Relaxed structures from a DFT study of B on Ga's site in Ga2O3 (C2/m)

They can include metastable forms and reference structures, such as a clean host or a free molecule. Learned potentials proposed many of the starting structures, and made any amorphous part.

A periodic cell (32 Ga and 48 O atoms), relaxed in r2SCAN:
80
Lattice="7.5168 1.5199 -5.6385 -6.1282 7.5993 -0.0024 4.7396 7.5993 5.6432" pbc="T T T"
O 3.425 6.079 -5.287
Ga 5.312 3.041 -4.593
Ga 5.312 6.08 -4.593
O 7.219 3.043 -4.265
O 1.09 7.602 -4.269
Ga 8.217 4.563 -3.976
Ga 2.087 6.082 -3.981
Ga 2.088 9.122 -3.98
O 4.948 1.52 -3.434
O 4.949 4.56 -3.433
O 4.95 7.599 -3.432
O 2.568 3.04 -2.204
O 2.567 6.08 -2.206
O 8.696 7.6 -2.202
O 2.568 9.118 -2.205
O 2.569 12.159 -2.204
Ga 5.429 4.557 -1.659
Ga -0.699 6.077 -1.662
Ga 5.43 7.597 -1.657
Ga -0.701 9.116 -1.662
Ga 5.429 10.636 -1.659
O 0.3 4.558 -1.372
O 6.427 6.076 -1.369
O 0.298 7.597 -1.373
O 6.428 9.117 -1.369
O 0.298 10.636 -1.373
O 6.426 12.156 -1.371
Ga 2.206 1.52 -1.045
Ga 2.207 4.561 -1.044
Ga 8.334 6.079 -1.043
Ga 2.205 7.598 -1.046
Ga 8.335 9.121 -1.042
Ga 2.205 10.638 -1.046
O 4.092 4.56 -0.351
O -2.036 6.078 -0.354
O 4.092 7.599 -0.351
O -2.037 9.119 -0.353
O 4.092 10.638 -0.351
O 4.091 13.679 -0.351
O 10.22 9.12 -0.349
O 2.037 3.039 0.353
O 2.036 6.081 0.354
O -4.092 7.599 0.351
O 8.165 7.599 0.356
O 2.036 9.119 0.353
O 8.164 10.64 0.356
O 2.036 12.158 0.354
Ga 3.924 6.081 1.048
Ga -2.207 7.598 1.044
Ga 3.923 9.12 1.048
Ga -2.206 10.639 1.045
Ga 3.921 12.157 1.047
Ga 3.922 15.199 1.047
O -0.298 4.562 1.373
O 5.831 6.083 1.376
O -0.299 7.601 1.372
O 5.831 9.122 1.376
O -0.298 10.642 1.372
O 5.829 12.161 1.374
Ga 0.699 6.082 1.662
Ga 6.829 7.602 1.665
Ga 0.698 9.122 1.66
Ga 6.827 10.642 1.664
Ga 0.7 12.162 1.661
O 3.559 4.56 2.207
O 3.561 7.6 2.208
O -2.568 9.118 2.204
O 3.561 10.639 2.208
O 3.56 13.678 2.207
O 1.179 9.119 3.435
O 1.179 12.158 3.436
O 1.18 15.198 3.436
Ga 4.04 7.596 3.982
Ga 4.042 10.637 3.984
Ga -2.089 12.156 3.978
O 5.038 9.116 4.272
O -1.091 13.675 4.268
Ga 0.816 10.638 4.595
Ga 0.816 13.677 4.595
O 2.704 10.639 5.29

A periodic cell (1 B, 31 Ga and 48 O atoms, charge +2), relaxed in r2SCAN:
80
Lattice="7.5168 1.5199 -5.6385 -6.1282 7.5993 -0.0024 4.7396 7.5993 5.6432" pbc="T T T"
O 3.47 6.084 -5.284
Ga 5.366 3.005 -4.616
Ga 5.367 6.055 -4.599
O 7.445 2.837 -4.351
B 2.186 9.318 -4.322
Ga 8.268 4.482 -3.951
O 1.491 7.96 -4.002
Ga 2.235 6.114 -3.929
O 5.047 4.507 -3.455
O 4.988 1.523 -3.43
O 4.988 7.575 -3.446
O 2.283 8.694 -2.934
O 2.577 3.045 -2.22
O 2.586 6.056 -2.158
O 8.688 7.606 -2.181
O 2.534 12.14 -2.159
Ga 5.416 4.553 -1.658
Ga 5.426 7.599 -1.665
Ga 5.424 10.654 -1.664
Ga -0.71 6.092 -1.628
Ga -0.685 9.11 -1.647
Ga 5.422 13.676 -1.633
O 0.282 4.567 -1.382
O 0.321 7.595 -1.372
O 6.408 9.13 -1.388
O 0.33 10.632 -1.414
O 6.431 12.16 -1.37
O 6.4 6.076 -1.34
Ga 2.196 1.54 -1.057
Ga 8.303 9.147 -1.063
Ga 2.192 4.52 -1.03
Ga 8.299 6.119 -1.036
Ga 2.162 7.489 -0.951
Ga 2.126 10.809 -0.84
O 4.039 7.661 -0.408
O -2.043 9.087 -0.354
O 4.042 10.646 -0.396
O 4.094 4.557 -0.34
O -2.067 6.118 -0.344
O 10.223 9.09 -0.324
O 4.085 13.729 -0.309
O 2.011 9.14 0.239
O 2.049 3.036 0.348
O 8.181 10.641 0.342
O 2.03 6.051 0.389
O 8.082 7.623 0.367
O -4.228 7.694 0.438
O 2.027 12.244 0.428
Ga 3.931 9.142 1.022
Ga -2.202 10.63 1.048
Ga 3.743 15.24 1.043
Ga 3.902 6.059 1.073
Ga -2.208 7.598 1.073
Ga 3.97 12.223 1.077
O -0.281 10.636 1.342
O -0.256 4.488 1.386
O 5.787 6.101 1.427
O -0.281 7.581 1.365
O 5.821 9.174 1.357
O 5.883 12.255 1.373
Ga 0.699 9.107 1.647
Ga 6.843 10.684 1.649
Ga 0.679 6.043 1.693
Ga 6.758 7.636 1.698
Ga 0.648 12.18 1.707
O 3.567 4.545 2.233
O 3.554 7.616 2.187
O -2.587 9.112 2.207
O 3.561 10.679 2.162
O 3.657 13.759 2.215
O 1.206 9.121 3.41
O 1.179 12.162 3.455
O 1.139 15.191 3.466
Ga 4.035 10.644 3.942
Ga 4.032 7.601 3.97
O 5.03 9.127 4.213
O -1.128 13.679 4.417
Ga 0.83 10.621 4.594
Ga 0.804 13.665 4.601
O 2.735 10.608 5.289

A periodic cell (1 B, 31 Ga and 48 O atoms, charge +1, atomic moments summing to 0.8 μB), relaxed in r2SCAN:
80
Lattice="7.5168 1.5199 -5.6385 -6.1282 7.5993 -0.0024 4.7396 7.5993 5.6432" pbc="T T T"
O 3.447 6.086 -5.284
Ga 5.324 2.999 -4.607
Ga 5.34 6.053 -4.589
B 1.979 9.119 -4.413
O 7.389 2.735 -4.265
O 1.258 7.904 -4.268
Ga 8.244 4.416 -3.963
Ga 2.124 6.231 -3.978
O 4.92 1.527 -3.428
O 5.052 4.502 -3.446
O 4.962 7.566 -3.42
O 2.522 9.129 -2.287
O 2.552 3.072 -2.21
O 2.554 6.119 -2.201
O 8.687 7.583 -2.195
O 2.537 12.132 -2.185
Ga 5.435 4.541 -1.652
Ga -0.741 9.117 -1.654
Ga 5.449 10.636 -1.653
Ga -0.71 6.115 -1.637
Ga 5.449 7.581 -1.649
O 0.282 4.593 -1.36
O 0.308 7.633 -1.377
O 6.427 9.11 -1.37
O 0.301 10.61 -1.371
O 6.435 12.158 -1.38
O 6.424 6.06 -1.346
Ga 2.174 1.561 -1.051
Ga 2.197 4.579 -1.048
Ga 8.331 6.084 -1.026
Ga 2.193 7.582 -1.001
Ga 8.325 9.115 -1.048
Ga 2.191 10.67 -0.985
O 4.09 4.555 -0.357
O 4.082 7.631 -0.373
O 10.223 9.121 -0.354
O 4.09 10.636 -0.369
O -2.072 6.121 -0.339
O -2.087 9.072 -0.341
O 4.111 13.714 -0.335
O 2.036 9.126 0.349
O 8.169 10.651 0.348
O 2.03 3.02 0.351
O 2.039 6.066 0.365
O 8.161 7.61 0.372
O 2.056 12.188 0.383
O -4.308 7.592 0.504
Ga 3.942 9.141 1.047
Ga -2.213 10.628 1.049
Ga 3.929 15.25 1.04
Ga 3.929 6.077 1.052
Ga -2.245 7.583 1.093
Ga 3.956 12.206 1.061
O -0.267 4.456 1.38
O 5.834 6.096 1.398
O -0.304 7.555 1.373
O 5.847 9.166 1.389
O -0.299 10.627 1.362
O 5.87 12.276 1.37
Ga 0.688 6.016 1.672
Ga 6.828 7.631 1.685
Ga 0.683 9.088 1.657
Ga 6.831 10.715 1.652
Ga 0.69 12.159 1.668
O 3.56 4.551 2.201
O 3.575 7.613 2.191
O -2.578 9.106 2.221
O 3.595 10.676 2.191
O 3.652 13.753 2.209
O 1.183 9.108 3.426
O 1.198 12.152 3.436
O 1.123 15.205 3.489
Ga 4.044 7.603 3.96
Ga 4.041 10.667 3.968
Ga -2.095 12.146 3.968
O 5.014 9.137 4.282
O -1.108 13.668 4.281
Ga 0.827 10.624 4.589
Ga 0.795 13.65 4.597
O 2.728 10.612 5.299

A periodic cell (1 B, 31 Ga and 48 O atoms), relaxed in r2SCAN:
80
Lattice="7.5168 1.5199 -5.6385 -6.1282 7.5993 -0.0024 4.7396 7.5993 5.6432" pbc="T T T"
O 3.421 6.082 -5.255
Ga 5.332 6.12 -4.698
Ga 5.303 3.062 -4.601
O 7.196 3.044 -4.262
O 1.065 7.59 -4.248
Ga 8.201 4.55 -3.983
Ga 2.056 6.066 -3.991
Ga 2.096 9.115 -4.036
O 4.942 1.534 -3.461
O 4.958 4.636 -3.472
O 5.186 7.888 -3.415
O 2.537 3.04 -2.212
O 2.58 6.093 -2.227
O 8.663 7.607 -2.227
O 2.551 9.12 -2.234
O 2.602 12.148 -2.223
Ga 5.402 4.559 -1.694
Ga -0.737 6.076 -1.671
Ga -0.73 9.126 -1.682
Ga 5.45 7.597 -1.553
Ga 5.44 10.625 -1.557
O 0.308 4.566 -1.397
O 6.428 6.07 -1.414
O 0.294 10.655 -1.414
O 6.407 12.151 -1.388
O 0.266 7.6 -1.35
O 6.451 9.114 -1.3
Ga 2.2 4.551 -1.071
Ga 8.343 6.076 -1.058
Ga 2.176 7.604 -1.086
Ga 2.181 10.633 -1.072
Ga 2.245 1.469 -1.006
Ga 8.364 9.122 -1.031
O 4.074 4.601 -0.383
O -2.049 5.938 -0.423
O 4.056 7.6 -0.355
O 10.227 9.119 -0.364
O -2.042 9.262 -0.432
O 4.055 10.62 -0.351
O 4.087 13.676 -0.377
O 2.003 6.094 0.35
O -4.2 7.596 0.262
O 8.16 7.593 0.34
O 2.016 12.157 0.335
O 2.04 3.03 0.386
O 1.997 9.095 0.353
O 8.155 10.651 0.353
Ga -2.181 10.593 0.936
Ga 3.895 12.156 1.046
Ga 3.916 15.202 1.041
Ga 3.897 6.058 1.054
Ga 3.889 9.104 1.074
O 5.817 6.091 1.329
O 5.808 12.142 1.344
O -0.31 4.555 1.37
O -0.43 7.596 1.43
O 5.809 9.113 1.355
O -0.308 10.651 1.352
Ga 0.682 6.062 1.644
Ga 0.672 9.142 1.648
Ga 6.826 7.603 1.665
Ga 6.816 10.628 1.669
Ga 0.687 12.178 1.661
B -1.782 7.594 1.869
O 3.573 4.485 2.169
O 3.55 7.577 2.214
O -2.327 8.827 2.217
O 3.531 10.635 2.201
O 3.56 13.675 2.186
O 1.126 9.104 3.414
O 1.117 12.156 3.432
O 1.215 15.191 3.404
Ga -2.096 12.159 3.947
Ga 4.072 7.6 3.991
Ga 4.052 10.641 3.967
O 5.053 9.13 4.225
O -1.091 13.66 4.23
Ga 0.813 10.647 4.581
Ga 0.846 13.721 4.641
O 2.697 10.609 5.254

A periodic cell (1 B, 31 Ga and 48 O atoms, charge +2), relaxed in r2SCAN:
80
Lattice="7.5168 1.5199 -5.6385 -6.1282 7.5993 -0.0024 4.7396 7.5993 5.6432" pbc="T T T"
O 3.442 6.032 -5.282
Ga 5.362 5.904 -4.863
Ga 5.262 2.969 -4.59
O 7.201 3.002 -4.305
O 1.072 7.549 -4.258
Ga 8.182 4.545 -4.006
Ga 2.111 6.047 -3.972
Ga 1.979 9.078 -3.858
O 4.946 4.564 -3.515
O 4.88 1.445 -3.419
O 8.662 7.601 -2.277
O 2.601 12.089 -2.264
O 2.647 3.012 -2.205
O 2.603 6.101 -2.202
O 2.566 9.106 -2.152
Ga 5.376 4.576 -1.727
Ga -0.666 6.011 -1.742
Ga -0.746 9.056 -1.631
Ga 5.406 10.54 -1.64
O 6.463 6.04 -1.465
O 0.363 4.507 -1.405
O 0.276 7.553 -1.375
O 6.417 9.024 -1.416
O 0.227 10.615 -1.449
O 6.387 12.09 -1.338
Ga 8.393 6.025 -1.17
Ga 2.228 4.58 -1.065
Ga 8.346 9.105 -1.099
Ga 2.266 1.574 -0.98
Ga 2.197 7.587 -1.027
Ga 2.15 10.625 -1.034
O -2.017 5.708 -0.572
Ga 5.856 7.499 -0.559
O 4.089 13.687 -0.394
O 4.074 4.623 -0.348
O 10.201 9.057 -0.339
O 4.076 10.595 -0.342
O 4.048 7.6 -0.204
O -2.02 8.999 -0.165
O 8.047 7.584 0.307
O 8.152 10.6 0.33
O 2.048 12.152 0.291
O 2.071 3.035 0.384
O 1.941 6.116 0.394
O 1.98 9.112 0.366
O -4.053 7.429 0.55
Ga 3.927 12.136 1.01
Ga 3.918 15.154 1.007
Ga 3.853 9.126 1.112
Ga -2.183 10.805 1.068
Ga 3.783 6.16 1.16
O 5.872 6.261 1.248
B -1.916 8.189 1.187
O -2.841 7.086 1.332
O 5.872 9.047 1.343
O -0.284 10.736 1.256
O -0.364 4.555 1.369
O -0.523 7.722 1.361
O 5.831 12.138 1.406
Ga 0.517 6.145 1.631
Ga 0.643 9.202 1.636
Ga 0.694 12.254 1.563
Ga 6.838 10.619 1.656
Ga 7.005 7.654 1.877
O 3.504 13.656 2.149
O -2.31 9.218 2.152
O 3.572 10.642 2.213
O 3.616 4.637 2.263
O 3.53 7.649 2.318
O 1.117 9.085 3.384
O 1.021 12.111 3.353
O 1.277 15.202 3.614
Ga 4.098 10.593 3.962
Ga -2.003 12.154 4.03
Ga 4.078 7.585 4.059
O 5.124 9.087 4.304
O -1.019 13.689 4.312
Ga 0.777 10.581 4.531
Ga 0.897 13.571 4.599
O 2.697 10.483 5.189

A periodic cell (1 B, 31 Ga and 48 O atoms, charge +4), relaxed in r2SCAN:
80
Lattice="7.5168 1.5199 -5.6385 -6.1282 7.5993 -0.0024 4.7396 7.5993 5.6432" pbc="T T T"
O 3.558 6.288 -5.174
Ga 5.346 5.846 -4.708
Ga 5.222 2.959 -4.613
O 7.128 3.037 -4.272
O 1.062 7.575 -4.274
Ga 8.199 4.519 -3.996
Ga 2.115 6.088 -3.961
Ga 1.884 9.119 -3.795
O 4.838 1.441 -3.465
O 4.868 4.508 -3.469
O 8.692 7.558 -2.269
O 2.616 12.085 -2.253
O 2.575 3.022 -2.218
O 2.623 6.094 -2.202
O 2.603 9.109 -2.144
Ga -0.646 9.105 -1.755
Ga 5.388 4.57 -1.704
Ga -0.633 6.084 -1.734
Ga 5.409 10.492 -1.551
Ga 5.443 13.625 -1.626
O 6.462 6.036 -1.476
O 6.435 8.999 -1.488
O 0.354 7.596 -1.447
O 0.272 10.639 -1.418
O 6.394 12.053 -1.448
O 0.293 4.553 -1.347
Ga 2.215 4.588 -1.077
Ga 8.376 5.995 -1.142
Ga 8.356 9.072 -1.127
Ga 2.21 1.589 -1.021
Ga 2.256 7.582 -1.022
Ga 2.186 10.622 -1.011
Ga 5.867 7.504 -0.592
O 4.083 4.56 -0.357
O 4.073 13.66 -0.359
O -1.926 6.354 -0.259
O -1.894 8.886 -0.322
O 10.18 9.062 -0.345
O 4.083 10.589 -0.298
O 4.08 7.573 -0.2
O 8.024 7.564 0.291
O 8.131 10.638 0.279
O 2.031 12.118 0.33
O 2.083 3.001 0.362
O 1.986 6.067 0.372
B -1.624 7.629 0.404
O 2.007 9.085 0.364
O -4.063 7.79 0.709
Ga -2.18 10.738 0.994
Ga 3.916 12.132 1.049
Ga 3.899 15.141 0.992
Ga 3.861 9.089 1.142
Ga 3.827 6.101 1.161
O -0.45 7.6 1.211
O 5.868 6.183 1.295
O 5.881 9.035 1.319
O -0.374 4.529 1.367
O -0.334 10.655 1.366
O 5.854 12.177 1.357
O -2.849 7.773 1.547
Ga 0.614 6.061 1.635
Ga 0.639 9.119 1.582
Ga 6.82 10.628 1.631
Ga 0.684 12.193 1.61
Ga 6.971 7.613 1.864
O 3.584 4.545 2.236
O -2.69 9.054 2.196
O 3.594 10.628 2.227
O 3.47 13.663 2.194
O 3.541 7.594 2.315
O 1.144 9.03 3.328
O 1.145 12.125 3.422
O 1.168 15.178 3.638
Ga 4.086 10.605 3.977
Ga 4.063 7.558 4.058
O 5.066 9.083 4.341
O -1.061 13.63 4.327
Ga 0.797 10.515 4.448
Ga 0.826 13.581 4.601
O 2.66 10.598 5.197

A periodic cell (1 B, 31 Ga and 48 O atoms, charge -2), relaxed in r2SCAN:
80
Lattice="7.5168 1.5199 -5.6385 -6.1282 7.5993 -0.0024 4.7396 7.5993 5.6432" pbc="T T T"
Ga 5.299 6.17 -4.669
Ga 5.363 3.02 -4.639
O 7.278 3.134 -4.277
O 1.242 7.641 -4.289
Ga 2.4 6.19 -3.891
Ga 2.101 9.209 -3.929
O 4.98 4.482 -3.515
O 5.074 1.503 -3.437
O 4.223 6.886 -3.261
O 2.549 3.08 -2.204
O 8.691 7.621 -2.198
O 2.58 9.162 -2.166
O 2.562 12.226 -2.221
O 2.163 6.096 -2.072
Ga 5.304 7.622 -1.936
Ga 5.428 4.631 -1.752
Ga -0.609 6.085 -1.653
Ga 5.462 10.617 -1.693
Ga -0.692 9.193 -1.635
O 6.403 6.164 -1.458
O 0.323 10.72 -1.391
O 6.451 12.12 -1.444
O 0.265 4.504 -1.302
O 6.376 9.074 -1.349
O 0.236 7.671 -1.181
Ga 8.316 6.128 -1.06
Ga 2.274 1.548 -1.042
Ga 2.153 4.576 -0.978
Ga 2.187 7.633 -0.953
Ga 8.322 9.098 -1.033
Ga 2.233 10.699 -1.033
O -2.058 5.863 -0.548
O 4.125 4.62 -0.397
O 4.114 7.633 -0.394
O 10.298 9.09 -0.356
O -2.052 9.301 -0.41
O 4.153 10.706 -0.371
O 4.161 13.705 -0.369
O 8.143 13.603 0.163
O 8.184 10.572 0.347
O 2.08 12.198 0.322
O 2.029 3.13 0.375
O 2.059 6.084 0.435
O 8.218 7.595 0.378
O 2.102 9.202 0.355
O -3.862 7.791 0.629
Ga 3.947 6.107 1.011
Ga 3.985 9.141 0.996
Ga -2.156 10.695 0.961
Ga 4.063 12.208 1.042
Ga 4.05 15.198 1.03
O 5.882 6.04 1.338
O -0.275 10.459 1.34
O -0.333 4.76 1.413
O 5.886 9.13 1.391
O 5.978 12.267 1.359
B -2.695 7.995 1.454
Ga 0.679 12.031 1.536
Ga 6.853 7.58 1.648
Ga 0.688 8.825 1.633
Ga 0.67 3.219 1.655
Ga 0.573 6.437 1.663
Ga 6.855 10.687 1.66
O -1.761 7.14 1.777
O 3.698 4.569 2.19
O 3.671 7.627 2.193
O -2.732 9.229 2.2
O 3.702 10.667 2.173
O 3.682 13.712 2.2
O 1.183 12.041 3.28
O 1.196 9.08 3.443
O 1.175 15.194 3.454
Ga 4.103 7.587 3.966
Ga 4.059 10.602 3.97
Ga -2.011 12.157 3.976
O 5.102 9.096 4.31
O -0.997 13.683 4.256
Ga 0.933 13.541 4.426
Ga 0.848 10.586 4.542
O 2.728 10.562 5.249

A periodic cell (1 B, 31 Ga and 48 O atoms, charge +1, atomic moments summing to 0.7 μB), relaxed in r2SCAN:
80
Lattice="7.5168 1.5199 -5.6385 -6.1282 7.5993 -0.0024 4.7396 7.5993 5.6432" pbc="T T T"
O 3.427 6.06 -5.305
Ga 5.363 6.041 -4.753
Ga 5.335 3.024 -4.582
O 7.258 3.079 -4.277
O 1.133 7.632 -4.233
Ga 2.11 6.086 -3.992
Ga 2.112 9.161 -3.946
O 5.007 4.596 -3.479
O 5.033 7.618 -3.47
O 4.992 1.503 -3.381
O 2.671 3.037 -2.206
O 2.618 6.111 -2.217
O 8.614 7.64 -2.237
O 2.578 9.126 -2.18
O 2.547 12.167 -2.224
Ga 5.437 4.55 -1.699
Ga -0.659 6.025 -1.7
Ga 5.381 10.633 -1.717
Ga 5.485 7.598 -1.588
Ga -0.72 9.061 -1.587
O 0.375 4.524 -1.436
O 6.438 6.063 -1.38
O 6.422 9.148 -1.423
O 0.259 10.608 -1.351
O 6.406 12.121 -1.409
O 0.268 7.556 -1.184
Ga 2.205 1.557 -1.065
Ga 2.246 4.58 -1.056
Ga 8.359 6.09 -1.073
Ga 2.229 7.608 -1.035
Ga 8.342 9.12 -1.017
Ga 2.193 10.653 -1.047
O -2.051 5.789 -0.567
O 4.124 4.582 -0.352
O 4.095 10.644 -0.376
O 4.115 13.701 -0.38
O 4.12 7.611 -0.344
O 10.246 9.104 -0.333
O -2.047 9.007 -0.162
O 2.063 3.08 0.334
O 2.065 9.126 0.346
O 2.043 12.156 0.329
O 2.049 6.108 0.352
O 8.175 7.601 0.351
O 8.185 10.624 0.363
O -3.894 7.713 0.539
B -2.584 8.178 1.044
Ga 3.955 9.138 1.049
Ga 3.94 12.164 1.021
Ga 3.952 15.208 1.039
Ga 3.936 6.122 1.07
Ga -2.192 10.753 1.053
O -0.276 4.654 1.325
O 5.853 6.069 1.378
O 5.868 9.114 1.382
O -0.302 10.53 1.359
O 5.857 12.162 1.364
O -1.659 7.124 1.533
Ga 0.71 3.122 1.638
Ga 0.629 6.255 1.611
Ga 0.679 12.094 1.599
Ga 6.861 7.584 1.685
Ga 0.754 9.013 1.662
Ga 6.855 10.643 1.67
O -2.694 9.181 2.123
O 3.614 4.61 2.236
O 3.603 7.626 2.227
O 3.594 10.65 2.188
O 3.616 13.692 2.173
O 1.179 9.083 3.437
O 1.081 12.077 3.371
O 1.197 15.216 3.476
Ga 4.069 7.601 4
Ga 4.058 10.635 3.959
Ga -2.013 12.183 4.006
O 5.069 9.121 4.286
O -1.021 13.711 4.342
Ga 0.91 13.611 4.522
Ga 0.806 10.606 4.577
O 2.718 10.561 5.246

A periodic cell (1 B, 31 Ga and 48 O atoms, charge +3, atomic moments summing to 0.9 μB), relaxed in r2SCAN:
80
Lattice="7.5168 1.5199 -5.6385 -6.1282 7.5993 -0.0024 4.7396 7.5993 5.6432" pbc="T T T"
O 3.512 6.197 -5.205
Ga 5.363 5.915 -4.721
Ga 5.241 2.987 -4.594
O 7.139 3.04 -4.273
O 1.048 7.542 -4.274
Ga 8.195 4.52 -3.987
Ga 2.081 6.051 -3.966
Ga 1.971 9.098 -3.95
O 4.856 1.463 -3.455
O 4.897 4.555 -3.471
O 2.554 2.974 -2.18
O 2.614 6.062 -2.214
O 8.718 7.573 -2.249
O 2.558 9.107 -2.219
O 2.612 12.091 -2.242
Ga 5.397 4.58 -1.704
Ga -0.692 6.085 -1.687
Ga -0.663 9.095 -1.729
O 6.467 6.055 -1.473
O 0.335 7.579 -1.456
O 6.468 9.026 -1.459
Ga 5.451 10.528 -1.494
O 0.255 10.64 -1.405
O 6.401 12.099 -1.399
O 0.272 4.553 -1.349
Ga 2.202 4.554 -1.078
Ga 8.377 6.005 -1.117
Ga 2.239 7.581 -1.082
Ga 8.376 9.106 -1.111
Ga 2.149 1.492 -0.968
Ga 2.174 10.608 -1.048
Ga 5.86 7.525 -0.603
O 4.084 4.535 -0.37
O 4.072 13.655 -0.353
O -1.878 8.888 -0.254
O 10.183 9.08 -0.335
O 4.071 10.588 -0.309
O 4.069 7.575 -0.244
O -1.912 6.332 -0.145
O 2 6.044 0.344
O -4.302 7.607 0.313
O 8.044 7.566 0.299
O 2.008 9.093 0.327
O 8.138 10.647 0.316
O 2.019 12.126 0.334
O 2.081 2.954 0.384
B -1.633 7.645 0.542
Ga -2.158 10.693 0.968
Ga 3.9 12.131 1.05
Ga 3.901 15.147 1.018
Ga 3.828 6.079 1.119
Ga 3.846 9.089 1.114
O -0.331 7.616 1.2
O 5.855 6.182 1.271
O 5.866 9.02 1.293
O -0.345 4.545 1.388
O -0.311 10.676 1.394
O 5.83 12.126 1.383
Ga 0.666 6.068 1.644
Ga 0.687 9.153 1.611
O -2.606 7.748 1.728
Ga 6.829 10.596 1.667
Ga 0.704 12.214 1.66
Ga 6.968 7.601 1.849
O 3.565 4.517 2.2
O 3.538 10.623 2.206
O 3.479 13.654 2.208
O 3.485 7.583 2.263
O -2.555 9.036 2.257
O 1.151 9.095 3.374
O 1.141 12.208 3.471
O 1.269 15.175 3.574
Ga 4.01 7.568 4.013
Ga 4.053 10.619 3.951
Ga -2.106 12.114 3.978
O 5.018 9.091 4.23
O -1.118 13.641 4.232
Ga 0.796 10.606 4.516
Ga 0.742 13.695 4.704
O 2.674 10.63 5.215

A periodic cell (1 B, 31 Ga and 48 O atoms), relaxed in r2SCAN:
80
Lattice="7.5168 1.5199 -5.6385 -6.1282 7.5993 -0.0024 4.7396 7.5993 5.6432" pbc="T T T"
O 3.425 6.071 -5.271
Ga 5.292 2.994 -4.612
Ga 5.335 6.043 -4.601
O 7.31 2.733 -4.141
O 1.181 7.882 -4.148
Ga 8.245 4.384 -3.953
Ga 2.106 6.223 -3.973
B 1.691 9.107 -3.633
O 4.907 1.518 -3.431
O 5.007 4.5 -3.447
O 4.974 7.541 -3.425
O 2.353 9.106 -2.406
O 2.537 3.022 -2.188
O 2.544 6.089 -2.2
O 8.669 7.571 -2.214
O 2.553 12.126 -2.181
Ga 5.412 4.545 -1.656
Ga -0.714 6.073 -1.662
Ga 5.429 7.575 -1.658
Ga -0.738 9.115 -1.658
Ga 5.432 10.627 -1.665
O 0.285 4.552 -1.389
O 6.415 6.056 -1.357
O 0.272 7.598 -1.372
O 6.412 9.101 -1.371
O 0.279 10.628 -1.364
O 6.416 12.147 -1.37
Ga 8.314 9.109 -1.073
Ga 2.192 1.453 -0.993
Ga 2.184 4.536 -1.044
Ga 8.323 6.075 -1.034
Ga 2.17 7.579 -1.049
Ga 2.175 10.637 -1.033
O 4.071 4.564 -0.358
O 4.055 7.625 -0.388
O 10.201 9.11 -0.36
O 4.066 10.615 -0.386
O -2.009 6.013 -0.347
O -2.025 9.144 -0.344
O 4.107 13.705 -0.345
O -4.061 7.577 0.312
O 8.151 7.598 0.344
O 2.013 9.111 0.301
O 8.144 10.638 0.346
O 2.023 3.002 0.365
O 2.015 6.062 0.358
O 2.045 12.171 0.376
Ga 3.927 9.123 1.032
Ga -2.204 10.621 1.039
Ga 3.943 12.183 1.045
Ga 3.907 15.236 1.032
Ga 3.904 6.075 1.052
Ga -2.294 7.571 1.059
O -0.271 4.418 1.383
O 5.816 6.09 1.373
O -0.33 7.546 1.374
O 5.829 9.158 1.369
O -0.29 10.64 1.376
O 5.855 12.255 1.374
Ga 0.658 9.08 1.633
Ga 0.654 6 1.651
Ga 6.816 7.624 1.657
Ga 6.824 10.695 1.678
Ga 0.693 12.171 1.683
O 3.559 4.547 2.198
O 3.572 7.609 2.203
O -2.562 9.114 2.213
O 3.574 10.653 2.184
O 3.63 13.724 2.188
O 1.158 9.108 3.41
O 1.185 15.188 3.406
O 1.169 12.168 3.458
Ga 4.052 7.588 3.99
Ga 4.038 10.63 3.964
Ga -2.09 12.143 3.962
O 5.015 9.116 4.299
O -1.112 13.657 4.296
Ga 0.807 10.632 4.593
Ga 0.81 13.718 4.652
O 2.716 10.582 5.292
